Relaxed structures: Ba2TiS3Se

Films of Ba2TiS3Se with (010) faces were cut to different thicknesses. Each has the bulk's composition, and bare surfaces. Indices refer to the conventional cell of the ordered crystal (Immm). On the tetragonal axes of the simpler crystal in which S and Se aren't told apart, (010) is of the type {100}. The in-plane lattice was held at the bulk's, and all atoms relaxed.

Ba2TiS3Se (Immm), relaxed in PBEsol:
{"group": "Immm", "cell": {"a": 4.694, "b": 4.883, "c": 15.594}, "sites": [["Ba", "4i", 0, 0, 0.3552], ["S", "2b", 0, 0.5, 0.5], ["S", "4i", 0, 0, 0.1593], ["Se", "2d", 0, 0.5, 0], ["Ti", "2a", 0, 0, 0]]}

The (010) surface of Ba2TiS3Se (Immm), 4.9 Å film, relaxed in r2SCAN:
14
Lattice="15.7939 0 0 0 4.7613 0 0 0 15.446" pbc="T T F"
Se 0 0 5.705
Ba 2.402 2.381 6.56
Ba 13.392 2.381 6.56
S 7.897 0 6.924
S 5.514 2.381 6.935
S 10.28 2.381 6.935
Ti 7.897 2.381 7.307
Ti 0 0 8.139
S 2.383 0 8.511
S 13.411 0 8.511
S 0 2.381 8.522
Ba 5.495 0 8.886
Ba 10.299 0 8.886
Se 7.897 2.381 9.741

The (010) surface of Ba2TiS3Se (Immm), 4.9 Å film, relaxed in PBEsol:
14
Lattice="15.594 0 0 0 4.6939 0 0 0 15.446" pbc="T T F"
Se 0 0 5.739
Ba 2.36 2.347 6.582
Ba 13.234 2.347 6.582
S 7.797 0 6.902
S 5.428 2.347 6.933
S 10.166 2.347 6.933
Ti 7.797 2.347 7.285
Ti 0 0 8.161
S 2.369 0 8.513
S 13.225 0 8.513
S 0 2.347 8.544
Ba 5.437 0 8.864
Ba 10.157 0 8.864
Se 7.797 2.347 9.707

The (010) surface of Ba2TiS3Se (Immm), 7.3 Å film, relaxed in r2SCAN:
21
Lattice="15.7939 0 0 0 4.7613 0 0 0 17.8919" pbc="T T F"
S 7.897 0 6.216
Se 0 0 6.287
S 5.427 2.381 6.645
Ti 7.897 2.381 6.572
S 10.367 2.381 6.645
Ba 2.364 2.381 6.751
Ba 13.43 2.381 6.751
Ti 0 0 8.946
S 2.49 0 8.946
Ba 5.691 0 8.946
Ba 10.103 0 8.946
S 13.303 0 8.946
S 0 2.381 8.946
Se 7.897 2.381 8.946
Ba 2.364 2.381 11.141
Ba 13.43 2.381 11.141
S 5.427 2.381 11.247
S 10.367 2.381 11.247
Ti 7.897 2.381 11.32
Se 0 0 11.605
S 7.897 0 11.676

The (010) surface of Ba2TiS3Se (Immm), 7.3 Å film, relaxed in PBEsol:
21
Lattice="15.594 0 0 0 4.6939 0 0 0 17.8919" pbc="T T F"
S 7.797 0 6.244
Se 0 0 6.315
Ti 7.797 2.347 6.595
S 5.346 2.347 6.688
S 10.248 2.347 6.688
Ba 2.323 2.347 6.796
Ba 13.271 2.347 6.796
Ti 0 0 8.946
S 2.474 0 8.946
Ba 5.624 0 8.946
Ba 9.97 0 8.946
S 13.12 0 8.946
S 0 2.347 8.946
Se 7.797 2.347 8.946
Ba 2.323 2.347 11.096
Ba 13.271 2.347 11.096
S 5.346 2.347 11.204
S 10.248 2.347 11.204
Ti 7.797 2.347 11.297
Se 0 0 11.577
S 7.797 0 11.648

The (010) surface of Ba2TiS3Se (Immm), 9.8 Å film, relaxed in r2SCAN:
28
Lattice="15.7939 0 0 0 4.7613 0 0 0 20.3379" pbc="T T F"
Se 0 0 5.972
S 7.897 0 6.487
Ba 2.422 2.381 6.656
S 5.463 2.381 6.716
S 10.331 2.381 6.716
Ba 13.371 2.381 6.656
Ti 7.897 2.381 6.836
Ti 0 0 8.45
S 2.483 0 8.699
S 13.311 0 8.699
S 0 2.381 8.689
Ba 5.66 0 8.855
Ba 10.134 0 8.855
Se 7.897 2.381 9.213
Se 0 0 11.125
Ba 2.237 2.381 11.483
Ba 13.557 2.381 11.483
S 7.897 0 11.649
S 5.414 2.381 11.639
S 10.38 2.381 11.639
Ti 7.897 2.381 11.888
Ti 0 0 13.502
S 2.434 0 13.622
S 13.36 0 13.622
Ba 5.474 0 13.681
Ba 10.319 0 13.681
S 0 2.381 13.851
Se 7.897 2.381 14.366

The (010) surface of Ba2TiS3Se (Immm), 9.8 Å film, relaxed in PBEsol:
28
Lattice="15.594 0 0 0 4.6939 0 0 0 20.3379" pbc="T T F"
Se 0 0 6.023
S 7.797 0 6.533
Ba 2.376 2.347 6.722
Ba 13.218 2.347 6.722
S 5.381 2.347 6.785
S 10.213 2.347 6.785
Ti 7.797 2.347 6.877
Ti 0 0 8.491
S 2.467 0 8.728
S 13.127 0 8.728
S 0 2.347 8.737
Ba 5.589 0 8.885
Ba 10.005 0 8.885
Se 7.797 2.347 9.239
Se 0 0 11.099
Ba 2.208 2.347 11.453
Ba 13.386 2.347 11.453
S 7.797 0 11.601
S 5.33 2.347 11.61
S 10.264 2.347 11.61
Ti 7.797 2.347 11.847
Ti 0 0 13.461
S 2.416 0 13.553
Ba 5.421 0 13.616
Ba 10.173 0 13.616
S 13.178 0 13.553
S 0 2.347 13.805
Se 7.797 2.347 14.315

The (010) surface of Ba2TiS3Se (Immm), 12.2 Å film, relaxed in r2SCAN:
35
Lattice="15.7939 0 0 0 4.7613 0 0 0 22.7839" pbc="T T F"
Se 0 0 6.192
S 7.897 0 6.172
Ti 7.897 2.381 6.55
S 5.449 2.381 6.659
S 10.345 2.381 6.659
Ba 2.382 2.381 6.775
Ba 13.412 2.381 6.775
Ti 0 0 8.741
S 2.488 0 8.874
Ba 5.66 0 8.873
Ba 10.134 0 8.873
S 13.306 0 8.874
S 0 2.381 8.881
Se 7.897 2.381 8.944
Se 0 0 11.392
S 7.897 0 11.392
Ba 2.26 2.381 11.392
S 5.36 2.381 11.392
Ti 7.897 2.381 11.392
S 10.434 2.381 11.392
Ba 13.534 2.381 11.392
Se 7.897 2.381 13.84
S 2.488 0 13.91
Ba 5.66 0 13.911
Ba 10.134 0 13.911
S 13.306 0 13.91
S 0 2.381 13.903
Ti 0 0 14.043
Ba 2.382 2.381 16.009
Ba 13.412 2.381 16.009
S 5.449 2.381 16.125
S 10.345 2.381 16.125
Ti 7.897 2.381 16.234
Se 0 0 16.592
S 7.897 0 16.612

The (010) surface of Ba2TiS3Se (Immm), 12.2 Å film, relaxed in PBEsol:
35
Lattice="15.594 0 0 0 4.6939 0 0 0 22.7839" pbc="T T F"
S 7.797 0 6.196
Se 0 0 6.259
Ti 7.797 2.347 6.585
S 5.374 2.347 6.762
S 10.22 2.347 6.762
Ba 2.345 2.347 6.867
Ba 13.249 2.347 6.867
Ti 0 0 8.787
S 2.47 0 8.927
Ba 5.594 0 8.938
Ba 10 0 8.938
S 13.124 0 8.927
S 0 2.347 8.932
Se 7.797 2.347 8.971
Se 0 0 11.392
S 7.797 0 11.392
Ba 2.233 2.347 11.392
S 5.275 2.347 11.392
Ti 7.797 2.347 11.392
S 10.319 2.347 11.392
Ba 13.361 2.347 11.392
Ba 5.594 0 13.846
Ba 10 0 13.846
Se 7.797 2.347 13.813
S 2.47 0 13.857
S 13.124 0 13.857
S 0 2.347 13.852
Ti 0 0 13.997
Ba 2.345 2.347 15.917
Ba 13.249 2.347 15.917
S 5.374 2.347 16.022
S 10.22 2.347 16.022
Ti 7.797 2.347 16.199
Se 0 0 16.525
S 7.797 0 16.588
